Relaxed structures: InN

The amount of C in strained InN was varied, by putting it in place of one N atom in cells of 36, 16 and 8 atoms. In each cell the atoms and the lattice normal to the strained plane relaxed.

C substituting for N in InN (P63mc), under -1.5% of biaxial strain in the (0001) plane, 5.56% C, relaxed in PBEsol (VASP):
{"group": "R3m", "cell": {"a": 10.434, "c": 17.464}, "sites": [["C", "3a", 0, 0, 0.4018], ["In", "3a", 0, 0, 0.2788], ["In", "3a", 0, 0, 0.6123], ["In", "3a", 0, 0, 0.9458], ["In", "9b", 0.1104, 0.5552, 0.7782], ["In", "9b", 0.1107, 0.2214, 0.447], ["In", "9b", 0.1109, 0.2217, 0.7797], ["In", "18c", 0.0006, 0.3324, 0.2795], ["N", "3a", 0, 0, 0.0692], ["N", "3a", 0, 0, 0.7364], ["N", "9b", 0.1096, 0.5548, 0.2376], ["N", "9b", 0.1104, 0.5552, 0.901], ["N", "9b", 0.1108, 0.5554, 0.57], ["N", "18c", 0.0003, 0.3323, 0.7364]]}

C substituting for N in InN (P63mc), under -1.5% of biaxial strain in the (0001) plane, 25% C, relaxed in PBEsol (VASP):
8
Lattice="3.4781 0 0 -1.7391 3.0121 0 0 0 11.8234" pbc="T T T"
In 1.739 1.004 0.011
N 1.739 1.004 2.15
In 0 2.008 2.945
C 0 2.008 5.132
In 1.739 1.004 6.026
N 1.739 1.004 8.18
In 0 2.008 8.932
N 0 2.008 11.08
